Computed properties of Ga2TaBiO8 (Cmmm)

Ga2TaBiO8 was derived from Ga2TaSbO8 (Cmmm) by replacing Sb by Bi.

We optimised the atoms and lattice with plane-wave r2SCAN, keeping the symmetry. We then ran the hybrid HSE06 on the result. For comparison we relaxed it with PBEsol and the machine-learned potential SevenNet-l3i5.

Computing times, on virtual CPUs of a shared AMD EPYC server
Method | k-points | One run
r2SCAN | 6×6×4 | 45 s on 1 CPU
PBEsol | 6×6×4 | 27 s on 1 CPU
r2SCAN (second run) | 6×6×4 | 42 s on 1 CPU
HSE06 | 3×3×2 | 36 s on 1 CPU
LC-ωPBE | 3×3×2 | 40 s on 1 CPU
SevenNet-l3i5 | n/a | under 1 s on 1 CPU
One run is the wall time to compute the 12-atom cell from scratch, at fixed geometry with those k-points, plus any analysis of its bands, orbitals and charges, which differs between methods.

Spin-orbit coupling is left out of the properties listed below, though the crystal holds Bi.

The crystal is orthorhombic, Cmmm (No. 65), with a = 6.496 Å, b = 6.632 Å, c = 6.287 Å. Its sites are O 4g (0.196, 0, 0), 4h (0.184, 0, 1/2), 8n (0, 0.299, 0.236); Ga 4k (0, 0, 0.241); Bi 2c (0, 1/2, 1/2); Ta 2b (0, 1/2, 0). Ta has 6 O at 1.97 to 1.99 Å; Ga has 6 O at 1.98 to 2.02 Å; Bi has 6 O at 2.05 to 2.13 Å.

Band gap (eV): r2SCAN gives 0.74, HSE06 gives 1.76, PBEsol gives 0.15
Formation energy (eV/atom): r2SCAN gives −1.980, PBEsol gives −1.847, SevenNet-l3i5 gives −1.778
Volume per atom (Å³): r2SCAN gives 11.29, PBEsol gives 11.34, SevenNet-l3i5 gives 11.77
Bulk modulus (GPa): PBEsol gives 192, SevenNet-l3i5 gives 168
Harmonic-mean electron mass (m_e): r2SCAN gives 0.288
Harmonic-mean hole mass (m_e): r2SCAN gives 1.63

In r2SCAN the gap is direct; the valence edge is mainly O p; the conduction edge is mainly O p and Bi s. LC-ωPBE typically makes a semiconductor's gap 4.5 eV too wide. The hybrid LC-ωPBE in a DFT program disagrees on the band gap, giving 7.13 eV.

At 0 K, r2SCAN finds no imaginary vibration at the zone centre.